Relaxed structures: Pd2Ni3

In Pd2Ni3, every Ni atom was replaced by Fe, Co or Pt. Each began in the structure of Pd2Ni3, and the atoms and the lattice relaxed within its symmetry.

Pd2Pt3 (R-3m), held on the lattice of Pd2Ni3, relaxed in PBE (VASP):
{"group": "R-3m", "cell": {"a": 2.663, "c": 31.498}, "sites": [["Pd", "6c", 0, 0, 0.1003], ["Pt", "3b", 0, 0, 0.5], ["Pt", "6c", 0, 0, 0.2993]]}
